Relaxed structures: MgCoGe

Biaxial strain was applied to MgCoGe in the (001) plane. Positive strain is tensile. The atoms and the rest of the lattice relaxed, so that the only stress is the imposed one.

MgCoGe (P4/nmm), relaxed in rev-vdW-DF2 (VASP):
{"group": "P4/nmm", "origin": 2, "cell": {"a": 3.885, "c": 6.116}, "sites": [["Co", "2a", 0.25, 0.75, 0], ["Ge", "2c", 0.25, 0.25, 0.2273], ["Mg", "2c", 0.25, 0.25, 0.6817]]}

MgCoGe (P4/nmm), relaxed in optPBE-vdW (VASP):
{"group": "P4/nmm", "origin": 2, "cell": {"a": 3.907, "c": 6.132}, "sites": [["Co", "2a", 0.25, 0.75, 0], ["Ge", "2c", 0.25, 0.25, 0.2284], ["Mg", "2c", 0.25, 0.25, 0.6819]]}

MgCoGe (P4/nmm), relaxed in LDA (SIESTA):
{"group": "P4/nmm", "origin": 2, "cell": {"a": 3.825, "c": 6.044}, "sites": [["Co", "2a", 0.25, 0.75, 0], ["Ge", "2c", 0.25, 0.25, 0.2264], ["Mg", "2c", 0.25, 0.25, 0.6797]]}

MgCoGe (P4/nmm), -0.75% biaxial strain in the (001) plane, relaxed in r2SCAN (our DFT code):
{"group": "P4/nmm", "origin": 2, "cell": {"a": 3.827, "c": 6.149}, "sites": [["Co", "2a", 0.25, 0.75, 0], ["Ge", "2c", 0.25, 0.25, 0.2246], ["Mg", "2c", 0.25, 0.25, 0.6799]]}

MgCoGe (P4/nmm), -0.75% biaxial strain in the (001) plane, relaxed in PBEsol (our DFT code):
{"group": "P4/nmm", "origin": 2, "cell": {"a": 3.815, "c": 6.152}, "sites": [["Co", "2a", 0.25, 0.75, 0], ["Ge", "2c", 0.25, 0.25, 0.2238], ["Mg", "2c", 0.25, 0.25, 0.6771]]}

MgCoGe (P4/nmm), -0.75% biaxial strain in the (001) plane, relaxed in rev-vdW-DF2 (VASP):
{"group": "P4/nmm", "origin": 2, "cell": {"a": 3.855, "c": 6.156}, "sites": [["Co", "2a", 0.25, 0.75, 0], ["Ge", "2c", 0.25, 0.25, 0.2276], ["Mg", "2c", 0.25, 0.25, 0.6801]]}

MgCoGe (P4/nmm), -0.75% biaxial strain in the (001) plane, relaxed in optPBE-vdW (VASP):
{"group": "P4/nmm", "origin": 2, "cell": {"a": 3.877, "c": 6.172}, "sites": [["Co", "2a", 0.25, 0.75, 0], ["Ge", "2c", 0.25, 0.25, 0.2287], ["Mg", "2c", 0.25, 0.25, 0.6803]]}

MgCoGe (P4/nmm), -0.75% biaxial strain in the (001) plane, relaxed in r2SCAN+rVV10 (our DFT code):
{"group": "P4/nmm", "origin": 2, "cell": {"a": 3.816, "c": 6.132}, "sites": [["Co", "2a", 0.25, 0.75, 0], ["Ge", "2c", 0.25, 0.25, 0.2252], ["Mg", "2c", 0.25, 0.25, 0.6794]]}

MgCoGe (P4/nmm), -0.75% biaxial strain in the (001) plane, relaxed in HISS (our DFT code):
{"group": "P4/nmm", "origin": 2, "cell": {"a": 3.851, "c": 6.019}, "sites": [["Co", "2a", 0.25, 0.75, 0], ["Ge", "2c", 0.25, 0.25, 0.2179], ["Mg", "2c", 0.25, 0.25, 0.6871]]}

MgCoGe (P4/nmm), -0.75% biaxial strain in the (001) plane, relaxed in HSE06 (our DFT code):
{"group": "P4/nmm", "origin": 2, "cell": {"a": 3.843, "c": 6.093}, "sites": [["Co", "2a", 0.25, 0.75, 0], ["Ge", "2c", 0.25, 0.25, 0.2203], ["Mg", "2c", 0.25, 0.25, 0.6835]]}

MgCoGe (P4/nmm), +0.75% biaxial strain in the (001) plane, relaxed in r2SCAN (our DFT code):
{"group": "P4/nmm", "origin": 2, "cell": {"a": 3.885, "c": 6.077}, "sites": [["Co", "2a", 0.25, 0.75, 0], ["Ge", "2c", 0.25, 0.25, 0.2242], ["Mg", "2c", 0.25, 0.25, 0.6828]]}

MgCoGe (P4/nmm), +0.75% biaxial strain in the (001) plane, relaxed in PBEsol (our DFT code):
{"group": "P4/nmm", "origin": 2, "cell": {"a": 3.873, "c": 6.072}, "sites": [["Co", "2a", 0.25, 0.75, 0], ["Ge", "2c", 0.25, 0.25, 0.2229], ["Mg", "2c", 0.25, 0.25, 0.68]]}

MgCoGe (P4/nmm), +0.75% biaxial strain in the (001) plane, relaxed in rev-vdW-DF2 (VASP):
{"group": "P4/nmm", "origin": 2, "cell": {"a": 3.914, "c": 6.076}, "sites": [["Co", "2a", 0.25, 0.75, 0], ["Ge", "2c", 0.25, 0.25, 0.2268], ["Mg", "2c", 0.25, 0.25, 0.6833]]}

MgCoGe (P4/nmm), +0.75% biaxial strain in the (001) plane, relaxed in optPBE-vdW (VASP):
{"group": "P4/nmm", "origin": 2, "cell": {"a": 3.936, "c": 6.094}, "sites": [["Co", "2a", 0.25, 0.75, 0], ["Ge", "2c", 0.25, 0.25, 0.2278], ["Mg", "2c", 0.25, 0.25, 0.6834]]}

MgCoGe (P4/nmm), +0.75% biaxial strain in the (001) plane, relaxed in r2SCAN+rVV10 (our DFT code):
{"group": "P4/nmm", "origin": 2, "cell": {"a": 3.873, "c": 6.063}, "sites": [["Co", "2a", 0.25, 0.75, 0], ["Ge", "2c", 0.25, 0.25, 0.2247], ["Mg", "2c", 0.25, 0.25, 0.6823]]}

MgCoGe (P4/nmm), +0.75% biaxial strain in the (001) plane, relaxed in HISS (our DFT code):
{"group": "P4/nmm", "origin": 2, "cell": {"a": 3.909, "c": 5.956}, "sites": [["Co", "2a", 0.25, 0.75, 0], ["Ge", "2c", 0.25, 0.25, 0.2175], ["Mg", "2c", 0.25, 0.25, 0.6896]]}

MgCoGe (P4/nmm), +0.75% biaxial strain in the (001) plane, relaxed in HSE06 (our DFT code):
{"group": "P4/nmm", "origin": 2, "cell": {"a": 3.902, "c": 6.035}, "sites": [["Co", "2a", 0.25, 0.75, 0], ["Ge", "2c", 0.25, 0.25, 0.22], ["Mg", "2c", 0.25, 0.25, 0.6862]]}

MgCoGe (P4/nmm), +1.5% biaxial strain in the (001) plane, relaxed in r2SCAN (our DFT code):
{"group": "P4/nmm", "origin": 2, "cell": {"a": 3.914, "c": 6.039}, "sites": [["Co", "2a", 0.25, 0.75, 0], ["Ge", "2c", 0.25, 0.25, 0.2237], ["Mg", "2c", 0.25, 0.25, 0.6842]]}

MgCoGe (P4/nmm), +1.5% biaxial strain in the (001) plane, relaxed in PBEsol (our DFT code):
{"group": "P4/nmm", "origin": 2, "cell": {"a": 3.902, "c": 6.032}, "sites": [["Co", "2a", 0.25, 0.75, 0], ["Ge", "2c", 0.25, 0.25, 0.2221], ["Mg", "2c", 0.25, 0.25, 0.6814]]}

MgCoGe (P4/nmm), +1.5% biaxial strain in the (001) plane, relaxed in rev-vdW-DF2 (VASP):
{"group": "P4/nmm", "origin": 2, "cell": {"a": 3.943, "c": 6.037}, "sites": [["Co", "2a", 0.25, 0.75, 0], ["Ge", "2c", 0.25, 0.25, 0.226], ["Mg", "2c", 0.25, 0.25, 0.6848]]}

MgCoGe (P4/nmm), +1.5% biaxial strain in the (001) plane, relaxed in optPBE-vdW (VASP):
{"group": "P4/nmm", "origin": 2, "cell": {"a": 3.965, "c": 6.055}, "sites": [["Co", "2a", 0.25, 0.75, 0], ["Ge", "2c", 0.25, 0.25, 0.2272], ["Mg", "2c", 0.25, 0.25, 0.6849]]}

MgCoGe (P4/nmm), +1.5% biaxial strain in the (001) plane, relaxed in r2SCAN+rVV10 (our DFT code):
{"group": "P4/nmm", "origin": 2, "cell": {"a": 3.902, "c": 6.027}, "sites": [["Co", "2a", 0.25, 0.75, 0], ["Ge", "2c", 0.25, 0.25, 0.2243], ["Mg", "2c", 0.25, 0.25, 0.6837]]}

MgCoGe (P4/nmm), +1.5% biaxial strain in the (001) plane, relaxed in HISS (our DFT code):
{"group": "P4/nmm", "origin": 2, "cell": {"a": 3.938, "c": 5.925}, "sites": [["Co", "2a", 0.25, 0.75, 0], ["Ge", "2c", 0.25, 0.25, 0.2173], ["Mg", "2c", 0.25, 0.25, 0.6908]]}

MgCoGe (P4/nmm), +1.5% biaxial strain in the (001) plane, relaxed in HSE06 (our DFT code):
{"group": "P4/nmm", "origin": 2, "cell": {"a": 3.931, "c": 6.005}, "sites": [["Co", "2a", 0.25, 0.75, 0], ["Ge", "2c", 0.25, 0.25, 0.2197], ["Mg", "2c", 0.25, 0.25, 0.6875]]}

MgCoGe (P4/nmm), +1.5% biaxial strain in the (001) plane, relaxed in LDA (SIESTA):
{"group": "P4/nmm", "origin": 2, "cell": {"a": 3.883, "c": 5.967}, "sites": [["Co", "2a", 0.25, 0.75, 0], ["Ge", "2c", 0.25, 0.25, 0.2249], ["Mg", "2c", 0.25, 0.25, 0.6826]]}

MgCoGe (P4/nmm), +1.5% biaxial strain in the (001) plane, other dimensions held, relaxed in r2SCAN (our DFT code):
{"group": "P4/nmm", "origin": 2, "cell": {"a": 3.914, "c": 6.115}, "sites": [["Co", "2a", 0.25, 0.75, 0], ["Ge", "2c", 0.25, 0.25, 0.2223], ["Mg", "2c", 0.25, 0.25, 0.6837]]}

MgCoGe (P4/nmm), +1.5% biaxial strain in the (001) plane, other dimensions held, relaxed in PBEsol (our DFT code):
{"group": "P4/nmm", "origin": 2, "cell": {"a": 3.902, "c": 6.114}, "sites": [["Co", "2a", 0.25, 0.75, 0], ["Ge", "2c", 0.25, 0.25, 0.2207], ["Mg", "2c", 0.25, 0.25, 0.6808]]}

MgCoGe (P4/nmm), +1.5% biaxial strain in the (001) plane, other dimensions held, relaxed in rev-vdW-DF2 (VASP):
{"group": "P4/nmm", "origin": 2, "cell": {"a": 3.943, "c": 6.117}, "sites": [["Co", "2a", 0.25, 0.75, 0], ["Ge", "2c", 0.25, 0.25, 0.2247], ["Mg", "2c", 0.25, 0.25, 0.684]]}

MgCoGe (P4/nmm), +1.5% biaxial strain in the (001) plane, other dimensions held, relaxed in optPBE-vdW (VASP):
{"group": "P4/nmm", "origin": 2, "cell": {"a": 3.965, "c": 6.133}, "sites": [["Co", "2a", 0.25, 0.75, 0], ["Ge", "2c", 0.25, 0.25, 0.226], ["Mg", "2c", 0.25, 0.25, 0.6842]]}

MgCoGe (P4/nmm), +1.5% biaxial strain in the (001) plane, other dimensions held, relaxed in r2SCAN+rVV10 (our DFT code):
{"group": "P4/nmm", "origin": 2, "cell": {"a": 3.902, "c": 6.098}, "sites": [["Co", "2a", 0.25, 0.75, 0], ["Ge", "2c", 0.25, 0.25, 0.2229], ["Mg", "2c", 0.25, 0.25, 0.6832]]}

MgCoGe (P4/nmm), +1.5% biaxial strain in the (001) plane, other dimensions held, relaxed in HISS (our DFT code):
{"group": "P4/nmm", "origin": 2, "cell": {"a": 3.938, "c": 5.988}, "sites": [["Co", "2a", 0.25, 0.75, 0], ["Ge", "2c", 0.25, 0.25, 0.2158], ["Mg", "2c", 0.25, 0.25, 0.6907]]}

MgCoGe (P4/nmm), +1.5% biaxial strain in the (001) plane, other dimensions held, relaxed in HSE06 (our DFT code):
{"group": "P4/nmm", "origin": 2, "cell": {"a": 3.931, "c": 6.063}, "sites": [["Co", "2a", 0.25, 0.75, 0], ["Ge", "2c", 0.25, 0.25, 0.2184], ["Mg", "2c", 0.25, 0.25, 0.6873]]}
